Relaxed structures: SnO2

The outermost plane of O on both faces of a (010) film of SnO2 was replaced by S or Se. The film has 24 atoms in its cell. They relaxed, at the in-plane lattice that an earlier step gave it.

A (010) film of SnO2, about 12 Å thick, relaxed in PBE (Quantum ESPRESSO):
24
Lattice="5.2933 0 0 0 4.7779 0 0 0 23.4127" pbc="T T F"
O 2.647 2.415 6.405
O 4.918 4.752 6.405
Sn 1.136 3.583 7.03
Sn 3.783 1.194 7.702
O 2.119 0.088 8.217
O 0.154 2.3 8.217
O 4.713 0.086 9.378
O 2.853 2.303 9.378
Sn 1.136 1.194 9.794
Sn 3.783 3.583 10.706
O 0.221 2.482 11.104
O 2.052 4.685 11.104
O 2.867 2.482 12.309
O 4.699 4.685 12.309
Sn 1.136 3.583 12.707
Sn 3.783 1.194 13.619
O 2.066 0.086 14.035
O 0.207 2.303 14.035
O 4.765 0.088 15.196
O 2.801 2.3 15.196
Sn 1.136 1.194 15.711
Sn 3.783 3.583 16.382
O 0.001 2.415 17.007
O 2.272 4.752 17.007

A (010) film of SnO2, about 12 Å thick, with S for the outermost O, relaxed in PBE (Quantum ESPRESSO):
24
Lattice="5.2933 0 0 0 4.7779 0 0 0 23.5063" pbc="T T F"
S 4.871 0.107 5.837
S 2.695 2.282 5.837
Sn 1.136 3.583 7.009
Sn 3.783 1.194 7.802
O 2.089 0.056 8.299
O 0.183 2.333 8.299
O 4.706 0.083 9.41
O 2.86 2.306 9.41
Sn 1.136 1.194 9.839
Sn 3.783 3.583 10.754
O 0.218 2.476 11.162
O 2.054 4.69 11.162
O 2.865 2.476 12.344
O 4.701 4.69 12.344
Sn 1.136 3.583 12.752
Sn 3.783 1.194 13.667
O 2.06 0.083 14.096
O 0.213 2.306 14.096
O 4.736 0.056 15.208
O 2.83 2.333 15.208
Sn 1.136 1.194 15.705
Sn 3.783 3.583 16.497
S 2.224 0.107 17.67
S 0.048 2.282 17.67

A (010) film of SnO2, about 12 Å thick, with Se for the outermost O, relaxed in PBE (Quantum ESPRESSO):
24
Lattice="5.2933 0 0 0 4.7779 0 0 0 23.5063" pbc="T T F"
Se 4.873 0.131 5.645
Se 2.692 2.258 5.645
Sn 1.136 3.583 7.002
Sn 3.783 1.194 7.793
O 2.086 0.058 8.284
O 0.186 2.331 8.284
O 4.709 0.079 9.388
O 2.857 2.309 9.388
Sn 1.136 1.194 9.841
Sn 3.783 3.583 10.749
O 0.217 2.476 11.161
O 2.056 4.691 11.161
O 2.863 2.476 12.346
O 4.703 4.691 12.346
Sn 1.136 3.583 12.757
Sn 3.783 1.194 13.665
O 2.062 0.079 14.118
O 0.211 2.309 14.118
O 4.733 0.058 15.223
O 2.833 2.331 15.223
Sn 1.136 1.194 15.713
Sn 3.783 3.583 16.504
Se 2.227 0.131 17.862
Se 0.046 2.258 17.862
